Relaxed structures: Ga2AlN3

In Ga2AlN3, one Ga atom in 12 (site 1 of 2) was replaced by Si, In or Sn. All runs used one cell of 36 atoms, in which the atoms and the lattice relaxed.

Si substituting for Ga (site 1 of 2) in Ga2AlN3 (P31m), 1 in 12, relaxed in r2SCAN:
36
Lattice="-2.7329 4.7335 5.1298 -2.7322 -4.7319 5.1287 5.464 0.0002 5.1287" pbc="T T T"
N 0.004 -0.007 1.926
N -1.794 3.107 4.349
N -1.797 -3.105 4.535
N 0.936 -1.621 4.519
N -1.871 -0.008 4.533
N 3.587 0.004 4.535
N 0.942 1.617 4.533
Al 0.004 -3.15 5.127
Al 2.726 -1.578 5.127
Ga 0.004 -0.007 5.128
N 0.001 -3.155 7.015
N 2.732 -1.579 7.015
N -2.728 1.59 6.983
N -0.013 3.157 6.983
N -2.884 -1.577 7.064
N 0 0 7.08
N 2.808 1.71 7.064
Ga -1.82 -3.156 7.699
Ga 0.917 -1.588 7.693
Ga -1.842 0.017 7.694
Ga 3.643 -0.002 7.699
Ga 0.906 1.603 7.694
Ga -1.816 3.146 7.695
N 0.934 -1.617 9.644
N -1.866 0.005 9.657
N 0.929 1.619 9.657
Al -2.726 -1.576 10.222
Al 2.728 1.573 10.222
Al 0.009 -3.137 10.254
Al 2.712 -1.576 10.254
Ga 0.007 -0.012 10.253
N 0.073 -0.127 12.266
Si 0.917 -1.588 12.814
Ga -1.84 -0.013 12.826
Ga 0.931 1.588 12.826
Ga -0.006 0.011 15.361

Si substituting for Ga (site 1 of 2) in Ga2AlN3 (P31m), 1 in 12, relaxed in PBEsol:
36
Lattice="-2.7342 4.7357 5.134 -2.7336 -4.7341 5.1329 5.4666 0.0003 5.1329" pbc="T T T"
N 0.004 -0.007 1.926
N -1.797 3.112 4.353
N -1.8 -3.11 4.536
N 0.934 -1.619 4.521
N -1.868 -0.008 4.535
N 3.593 0.004 4.536
N 0.941 1.614 4.535
Al 0.004 -3.152 5.131
Al 2.727 -1.579 5.131
Ga 0.004 -0.007 5.133
N 0.001 -3.156 7.024
N 2.733 -1.579 7.024
N -2.729 1.59 6.991
N -0.013 3.158 6.991
N -2.882 -1.577 7.071
N 0 0 7.084
N 2.807 1.707 7.071
Ga -1.822 -3.158 7.706
Ga 0.917 -1.588 7.7
Ga -1.842 0.017 7.701
Ga 3.646 -0.001 7.706
Ga 0.906 1.603 7.701
Ga -1.817 3.148 7.703
N 0.932 -1.615 9.651
N -1.863 0.005 9.664
N 0.927 1.616 9.664
Al -2.728 -1.577 10.23
Al 2.73 1.574 10.23
Al 0.008 -3.14 10.262
Al 2.715 -1.577 10.262
Ga 0.006 -0.011 10.263
N 0.071 -0.122 12.273
Si 0.916 -1.587 12.824
Ga -1.841 -0.012 12.837
Ga 0.931 1.588 12.837
Ga -0.006 0.01 15.374

In substituting for Ga (site 1 of 2) in Ga2AlN3 (P31m), 1 in 12, relaxed in r2SCAN:
36
Lattice="-2.7492 4.7617 5.1569 -2.7496 -4.7635 5.1583 5.5001 -0.0005 5.1583" pbc="T T T"
Ga -0.009 0.016 0.028
N -0.005 0.009 1.981
N -1.809 -3.146 4.535
N 0.94 -1.628 4.547
N -1.878 0.011 4.537
N 3.629 -0.006 4.535
N 0.929 1.632 4.537
N -1.811 3.136 4.702
Al -2.726 -1.588 5.118
Ga -0.001 0.001 5.147
Al 2.738 1.567 5.118
Al -2.756 1.575 5.186
Al 0.014 3.174 5.186
N 0.001 -3.174 7.047
N -2.612 -1.588 6.991
N 2.749 -1.588 7.047
N 2.682 1.468 6.991
N 0.002 -0.004 7.113
N -2.754 1.575 7.078
N 0.013 3.173 7.078
Ga -1.805 -3.168 7.732
Ga 0.924 -1.6 7.726
Ga -1.823 0 7.734
Ga 3.646 -0.021 7.732
Ga 0.911 1.579 7.734
Ga -1.826 3.163 7.731
N 0.941 -1.63 9.711
N -1.888 -0.007 9.697
N 0.95 1.632 9.697
Ga -0.01 0.017 10.278
Al -2.75 1.585 10.299
Al 0.002 3.174 10.299
N -0.066 0.115 12.213
In 0.924 -1.601 12.896
Ga -1.858 0.015 12.889
Ga 0.916 1.617 12.889

In substituting for Ga (site 1 of 2) in Ga2AlN3 (P31m), 1 in 12, relaxed in PBEsol:
36
Lattice="-2.7503 4.7636 5.1596 -2.7507 -4.7654 5.161 5.5023 -0.0005 5.161" pbc="T T T"
Ga -0.009 0.016 0.028
N -0.005 0.009 1.981
N -1.812 -3.15 4.536
N 0.938 -1.625 4.548
N -1.875 0.011 4.538
N 3.634 -0.006 4.536
N 0.928 1.63 4.538
N -1.813 3.14 4.703
Al -2.729 -1.588 5.119
Al 2.74 1.569 5.119
Ga -0.001 0.001 5.151
Al -2.758 1.575 5.187
Al 0.015 3.176 5.187
N -2.615 -1.589 6.998
N 2.683 1.47 6.998
N 0.001 -3.176 7.053
N 2.75 -1.589 7.053
N 0.002 -0.003 7.115
N -2.755 1.576 7.084
N 0.012 3.174 7.084
Ga -1.807 -3.171 7.737
Ga 0.924 -1.6 7.73
Ga -1.824 0.001 7.739
Ga 3.649 -0.021 7.737
Ga 0.911 1.58 7.739
Ga -1.827 3.165 7.736
N 0.94 -1.627 9.713
N -1.885 -0.007 9.7
N 0.949 1.629 9.7
Ga -0.009 0.016 10.283
Al -2.751 1.586 10.304
Al 0.002 3.176 10.304
N -0.065 0.113 12.219
In 0.925 -1.602 12.904
Ga -1.858 0.014 12.897
Ga 0.916 1.616 12.897

Sn substituting for Ga (site 1 of 2) in Ga2AlN3 (P31m), 1 in 12, relaxed in r2SCAN:
36
Lattice="-2.7532 4.7688 5.1836 -2.7535 -4.7707 5.1853 5.5083 -0.0007 5.1853" pbc="T T T"
Ga -0.014 0.025 0.039
N -0.005 0.009 1.993
N -1.812 -3.149 4.56
N 0.942 -1.632 4.568
N -1.883 0.011 4.56
N 3.633 -0.005 4.56
N 0.932 1.636 4.56
N -1.812 3.138 4.742
Ga 0 0 5.177
Al -2.765 1.567 5.224
Al 0.025 3.178 5.224
N -2.639 -1.591 7.017
N 2.697 1.49 7.017
N -0.001 -3.181 7.083
N 2.755 -1.59 7.083
N -2.759 1.577 7.115
N 0.014 3.178 7.115
N 0.001 -0.003 7.151
Ga -1.809 -3.179 7.777
Ga 0.926 -1.604 7.761
Ga -1.827 0.006 7.779
Ga 3.658 -0.023 7.777
Ga 0.908 1.585 7.779
Ga -1.829 3.167 7.771
N -1.893 -0.01 9.746
N 0.955 1.635 9.746
N 0.944 -1.634 9.753
Al -0.011 -3.201 10.311
Al 2.777 -1.591 10.311
Ga -0.01 0.017 10.311
Al -2.754 1.588 10.356
Al 0.002 3.179 10.356
N -0.056 0.097 12.266
Sn 0.925 -1.601 12.977
Ga -1.866 0.011 12.962
Ga 0.923 1.621 12.962

Sn substituting for Ga (site 1 of 2) in Ga2AlN3 (P31m), 1 in 12, relaxed in PBEsol:
36
Lattice="-2.7549 4.7716 5.1856 -2.7552 -4.7731 5.1868 5.5112 -0.0005 5.1868" pbc="T T T"
Ga -0.015 0.026 0.038
N -0.005 0.008 1.991
N -1.814 -3.154 4.56
N 0.941 -1.629 4.568
N -1.88 0.012 4.56
N 3.638 -0.006 4.56
N 0.93 1.634 4.56
N -1.815 3.143 4.734
Ga 0 0 5.18
Al -2.767 1.568 5.224
Al 0.026 3.18 5.224
N -2.64 -1.591 7.024
N 2.698 1.491 7.024
N 0 -3.182 7.089
N 2.756 -1.591 7.089
N -2.76 1.579 7.119
N 0.012 3.18 7.119
N 0.001 -0.002 7.153
Ga -1.811 -3.183 7.781
Ga 0.926 -1.603 7.765
Ga -1.827 0.008 7.783
Ga 3.662 -0.023 7.781
Ga 0.907 1.586 7.783
Ga -1.83 3.17 7.775
N -1.891 -0.008 9.748
N 0.953 1.634 9.748
N 0.942 -1.632 9.755
Al -0.011 -3.201 10.313
Al 2.778 -1.591 10.313
Ga -0.009 0.016 10.315
Al -2.755 1.59 10.36
Al 0.001 3.181 10.36
N -0.056 0.097 12.272
Sn 0.925 -1.602 12.978
Ga -1.867 0.011 12.967
Ga 0.924 1.623 12.967
